Relaxed structures: Mg2In4Ga

In Mg2In4Ga, one In atom in 16 (site 8 of 8) was replaced by Si, Zn or Sn. All runs used one cell of 28 atoms, in which the atoms and the lattice relaxed.

Mg2In4Ga (P1), relaxed in r2SCAN:
28
Lattice="-4.5731 6.8195 -0.0804 -1.6428 -4.2471 7.4365 6.561 2.627 7.4385" pbc="T T T"
In -3.002 4.228 1.011
In -1.446 1.553 2.243
Mg 0.048 -0.932 3.232
Mg -1.352 5.941 3.194
In -2.975 3.461 4.242
In 0.217 3.517 4.36
In 1.631 0.763 5.301
In -1.538 0.615 5.439
In 0.278 7.462 5.4
Ga -1.388 5.036 6.413
Ga 1.824 5.053 6.532
Ga 0.008 -1.794 6.571
In -3.035 2.621 7.423
Mg 0.169 2.603 7.389
In 3.353 2.648 7.464
In -1.452 -0.032 8.545
In 1.744 0.008 8.488
In 0.363 6.815 8.506
Mg 0.062 -2.528 9.642
In -1.274 4.153 9.64
Mg 1.877 4.319 9.603
Mg 0.22 1.668 10.63
Mg 3.394 1.721 10.671
In 1.771 -0.759 11.72
In 0.389 6.117 11.757
In 1.803 3.363 12.698
Ga 3.357 0.816 13.89
Mg 4.915 -1.617 14.866

Mg2In4Ga (P1), relaxed in PBEsol:
28
Lattice="-4.59 6.6738 -0.0558 -1.647 -4.1278 7.4833 6.5468 2.5725 7.4895" pbc="T T T"
In -3.028 4.125 1.04
In -1.458 1.56 2.238
Mg 0.039 -0.914 3.243
Mg -1.368 5.799 3.225
In -3.004 3.383 4.336
In 0.185 3.416 4.414
In -1.53 0.668 5.442
In 1.653 0.716 5.355
In 0.272 7.355 5.417
Ga -1.385 4.956 6.482
Ga -0.015 -1.719 6.591
Ga 1.787 4.968 6.566
Mg -1.645 -4.127 7.484
In -3.06 2.59 7.507
Mg 0.157 2.56 7.459
In 3.332 2.604 7.538
In -1.478 0 8.591
In 1.717 0.011 8.555
In 0.324 6.687 8.566
Mg 0.054 -2.435 9.725
In -1.303 4.12 9.697
Mg 1.856 4.252 9.7
Mg 0.194 1.645 10.702
Mg 3.377 1.685 10.739
In 1.741 -0.732 11.85
In 0.34 5.975 11.873
In 1.808 3.275 12.814
Ga 3.36 0.842 13.996

Mg2In4Ga (P1), relaxed in HSE06:
28
Lattice="-4.6074 6.8023 -0.0509 -1.6591 -4.206 7.5106 6.6082 2.6523 7.5377" pbc="T T T"
In -3.036 4.213 1.058
In -1.463 1.579 2.252
Mg 0.045 -0.913 3.266
Mg -1.362 5.933 3.261
In -3.011 3.457 4.33
In 0.205 3.508 4.424
In 1.659 0.765 5.378
In -1.541 0.677 5.483
In 0.289 7.508 5.471
Ga -1.383 5.059 6.518
Ga -0.003 -1.751 6.626
Ga 1.827 5.08 6.614
In -3.064 2.638 7.539
Mg 0.173 2.621 7.496
In 3.374 2.666 7.578
In -1.467 0.009 8.649
In 1.743 0.035 8.607
In 0.363 6.84 8.637
Mg 1.887 4.339 9.744
Mg 0.057 -2.492 9.756
In -1.292 4.203 9.751
Mg 0.216 1.711 10.765
Mg 3.416 1.755 10.81
In 1.767 -0.721 11.88
In 0.376 6.132 11.922
In 1.83 3.39 12.877
Ga 3.395 0.881 14.067
Mg 0.344 5.245 14.994

Si substituting for In (site 8 of 8) in Mg2In4Ga (P1), 1 in 16, relaxed in r2SCAN:
28
Lattice="-4.6263 7.0006 -0.1498 -1.5577 -4.3517 7.2704 6.5121 2.5435 7.259" pbc="T T T"
In -3.054 4.326 0.875
In -1.445 1.529 2.14
Mg -1.419 6.015 3.041
Mg 0.038 -1.008 3.181
In -3.02 3.539 4.066
In 0.195 3.512 4.213
In 1.604 0.67 5.194
In -1.529 0.723 5.289
In 0.17 7.518 5.255
Ga -1.425 5.08 6.23
Ga -0.004 -1.888 6.313
Ga 1.797 5.056 6.321
Mg 0.157 2.621 7.221
In -3.065 2.685 7.192
In 3.297 2.613 7.268
In -1.407 -0.091 8.318
In 1.757 -0.062 8.294
In 0.294 6.828 8.321
Mg 0.114 -2.659 9.39
In -1.252 4.178 9.431
Mg 1.821 4.342 9.408
Mg 0.248 1.606 10.406
Mg 3.419 1.59 10.487
In 1.887 -0.903 11.434
Si 0.466 6.339 11.428
In 1.756 3.389 12.35
Ga 3.477 0.699 13.442
Mg 4.914 -1.76 14.373

Si substituting for In (site 8 of 8) in Mg2In4Ga (P1), 1 in 16, relaxed in PBEsol:
28
Lattice="-4.6051 6.924 -0.1366 -1.5408 -4.2842 7.2547 6.4842 2.5308 7.2684" pbc="T T T"
In -3.031 4.275 0.905
In -1.442 1.548 2.131
Mg -1.404 5.955 3.062
Mg 0.032 -0.997 3.184
In -3.023 3.507 4.109
In 0.18 3.469 4.224
In 1.62 0.666 5.206
In 0.196 7.518 5.227
In -1.508 0.734 5.271
Ga -1.373 5.066 6.244
Ga -0.027 -1.85 6.29
Ga 1.799 5.042 6.31
Mg 0.173 2.605 7.227
In -3.031 2.676 7.202
In 3.283 2.59 7.297
In -1.396 -0.058 8.307
In 1.75 -0.075 8.294
In 0.306 6.803 8.303
Mg 0.125 -2.609 9.391
In -1.222 4.185 9.418
Mg 1.824 4.326 9.423
Mg 0.256 1.608 10.399
Mg 3.407 1.584 10.476
Si 0.41 6.22 11.403
In 1.87 -0.881 11.451
In 1.78 3.362 12.367
Ga 3.452 0.719 13.455
Mg 4.913 -1.718 14.386

Si substituting for In (site 8 of 8) in Mg2In4Ga (P1), 1 in 16, relaxed in HSE06:
28
Lattice="-4.6501 7.0351 -0.142 -1.5566 -4.358 7.3165 6.5344 2.5579 7.3172" pbc="T T T"
In -3.074 4.36 0.909
In -1.453 1.552 2.143
Mg -1.43 6.044 3.082
Mg 0.031 -1.007 3.214
In -3.052 3.554 4.111
In 0.187 3.524 4.243
In 1.619 0.679 5.241
In -1.532 0.751 5.32
In 0.175 7.593 5.282
Ga -0.004 -1.877 6.339
Ga -1.419 5.123 6.287
Ga 1.821 5.1 6.358
Mg 0.164 2.644 7.281
In 3.307 2.609 7.341
In -3.075 2.706 7.252
In -1.41 -0.072 8.379
In 1.759 -0.071 8.369
In 0.297 6.879 8.388
Mg 0.118 -2.676 9.457
In -1.25 4.224 9.497
Mg 1.827 4.363 9.486
Mg 0.252 1.631 10.48
Mg 3.432 1.598 10.57
In 1.896 -0.909 11.524
Si 0.434 6.355 11.49
In 1.775 3.409 12.452
Ga 3.475 0.724 13.558
Mg 4.943 -1.747 14.461

Zn substituting for In (site 8 of 8) in Mg2In4Ga (P1), 1 in 16, relaxed in r2SCAN:
28
Lattice="-4.5827 6.7109 -0.0274 -1.6422 -4.1161 7.3322 6.614 2.6783 7.4295" pbc="T T T"
In -2.982 4.139 0.949
In -1.443 1.572 2.207
Mg 0.025 -0.922 3.237
Mg -1.342 5.851 3.221
In -3.046 3.454 4.276
In 0.243 3.464 4.371
In 1.656 0.733 5.306
In -1.551 0.782 5.373
In 0.319 7.488 5.436
Ga -0.204 -1.754 6.351
Ga -1.255 5.037 6.397
Ga 1.765 5.078 6.553
Mg 0.217 2.629 7.408
In -3.024 2.746 7.414
In 3.398 2.753 7.492
In 1.766 0.071 8.402
In -1.425 0.048 8.466
In 0.4 6.817 8.633
Mg 0.065 -2.402 9.556
In -1.217 4.222 9.641
Mg 1.913 4.382 9.637
Mg 0.252 1.711 10.597
Mg 3.448 1.767 10.693
In 1.841 -0.661 11.67
Zn 0.481 6.14 11.684
In 1.8 3.493 12.607
Ga 3.542 0.87 13.596
Mg 0.385 5.248 14.711

Zn substituting for In (site 8 of 8) in Mg2In4Ga (P1), 1 in 16, relaxed in PBEsol:
28
Lattice="-4.5992 6.6617 -0.0248 -1.6325 -4.0724 7.3119 6.583 2.624 7.3963" pbc="T T T"
In -3.006 4.116 0.963
In -1.449 1.57 2.186
Mg 0.01 -0.932 3.218
Mg -1.364 5.8 3.204
In -3.062 3.413 4.268
In 0.206 3.423 4.36
In 1.653 0.726 5.28
In -1.544 0.785 5.343
In 0.303 7.42 5.398
Ga -0.139 -1.714 6.332
Ga -1.309 5.003 6.372
Ga 1.802 5.024 6.492
Mg 0.192 2.614 7.382
In -3.036 2.711 7.408
In 3.355 2.669 7.481
In -1.448 0.049 8.428
In 1.73 0.038 8.374
In 0.357 6.733 8.555
Mg 0.061 -2.382 9.536
In -1.23 4.207 9.611
Mg 1.885 4.334 9.605
Mg 0.237 1.685 10.552
Mg 3.427 1.707 10.644
In 1.816 -0.682 11.656
Zn 0.399 6.052 11.677
In 1.795 3.443 12.566
Ga 3.493 0.885 13.599
Mg 0.35 5.205 14.648

Zn substituting for In (site 8 of 8) in Mg2In4Ga (P1), 1 in 16, relaxed in HSE06:
28
Lattice="-4.6254 6.7529 -0.0096 -1.6496 -4.1167 7.3782 6.6424 2.6924 7.4836" pbc="T T T"
In -3.025 4.177 1.003
In -1.458 1.596 2.213
Mg 0.018 -0.913 3.255
Mg -1.366 5.895 3.264
In -3.09 3.472 4.309
In 0.22 3.496 4.406
In 1.671 0.767 5.334
In -1.552 0.806 5.408
In 0.319 7.546 5.479
Ga -0.145 -1.723 6.408
Ga -1.316 5.084 6.444
Ga 1.822 5.113 6.584
In -3.055 2.747 7.491
Mg 0.207 2.665 7.463
In 3.4 2.726 7.564
In -1.448 0.071 8.535
In 1.746 0.071 8.47
In 0.385 6.854 8.687
Mg 0.058 -2.406 9.621
In -1.241 4.278 9.7
Mg 1.91 4.398 9.701
Mg 0.245 1.749 10.671
Mg 3.46 1.782 10.766
In 1.835 -0.652 11.755
Zn 0.421 6.182 11.796
In 1.815 3.529 12.707
Ga 3.514 0.93 13.751
Mg 0.37 5.316 14.824

Sn substituting for In (site 8 of 8) in Mg2In4Ga (P1), 1 in 16, relaxed in r2SCAN:
28
Lattice="-4.6317 6.9606 -0.1537 -1.5628 -4.3421 7.4017 6.5496 2.5414 7.3929" pbc="T T T"
In -3.064 4.341 0.967
In -1.44 1.548 2.207
Mg -1.4 6.019 3.104
Mg 0.066 -0.954 3.219
In -2.97 3.513 4.141
In 0.194 3.542 4.291
In 1.634 0.745 5.252
In 0.214 7.471 5.318
In -1.519 0.561 5.422
Ga -1.434 5.066 6.332
Ga 0.159 -1.86 6.549
Ga 1.862 5.032 6.452
In -3.034 2.605 7.309
Mg 0.17 2.61 7.306
In 3.338 2.557 7.382
In 1.775 -0.052 8.442
In 0.322 6.818 8.376
In -1.416 -0.108 8.48
In -1.261 4.143 9.541
Mg 1.873 4.288 9.508
Mg 0.141 -2.645 9.569
Mg 0.249 1.629 10.537
Mg 3.416 1.637 10.588
In 1.805 -0.858 11.607
Sn 0.386 6.173 11.629
In 1.82 3.302 12.599
Ga 3.331 0.702 13.839
Mg 4.976 -1.765 14.747

Sn substituting for In (site 8 of 8) in Mg2In4Ga (P1), 1 in 16, relaxed in PBEsol:
28
Lattice="-4.5662 6.7426 -0.0809 -1.6268 -4.1837 7.5023 6.4971 2.5682 7.4958" pbc="T T T"
In -3.02 4.166 1.059
In -1.463 1.552 2.233
Mg 0.04 -0.915 3.238
Mg -1.368 5.859 3.201
In -2.961 3.419 4.324
In 0.18 3.448 4.398
In 1.631 0.711 5.364
In 0.249 7.387 5.396
In -1.522 0.636 5.46
Ga -1.38 4.986 6.494
Ga 0.039 -1.75 6.612
Ga 1.797 4.983 6.556
In -3.043 2.577 7.492
Mg 0.15 2.569 7.45
In 3.299 2.581 7.519
In 0.313 6.727 8.524
In -1.465 -0.021 8.604
In 1.715 -0.013 8.585
Mg 0.056 -2.486 9.73
In -1.304 4.125 9.694
Mg 1.83 4.265 9.708
Mg 0.193 1.648 10.706
Mg 3.353 1.679 10.735
In 1.73 -0.762 11.85
Sn 0.347 6.039 11.858
In 1.79 3.253 12.845
Ga 3.314 0.815 14.065
Mg 4.867 -1.608 14.971

Sn substituting for In (site 8 of 8) in Mg2In4Ga (P1), 1 in 16, relaxed in HSE06:
28
Lattice="-4.6141 6.89 -0.1176 -1.6042 -4.2885 7.5241 6.5787 2.5931 7.5333" pbc="T T T"
In -3.045 4.267 1.037
In -1.461 1.56 2.236
Mg -1.379 5.979 3.196
Mg 0.053 -0.935 3.258
In -2.982 3.494 4.284
In 0.197 3.518 4.383
In 1.652 0.724 5.377
In 0.256 7.519 5.401
In -1.517 0.639 5.483
Ga -1.372 5.069 6.492
Ga 0.07 -1.805 6.638
Ga 1.845 5.064 6.576
In -3.046 2.613 7.48
Mg 0.187 2.606 7.464
In 3.355 2.601 7.539
In 0.348 6.842 8.549
In -1.442 -0.051 8.636
In 1.767 -0.03 8.619
Mg 0.099 -2.585 9.75
In -1.271 4.17 9.709
Mg 1.888 4.306 9.721
Mg 0.238 1.666 10.736
Mg 3.422 1.683 10.792
Sn 0.395 6.145 11.843
In 1.781 -0.805 11.856
In 1.839 3.307 12.874
Ga 3.392 0.778 14.099
Mg 0.358 5.207 14.897
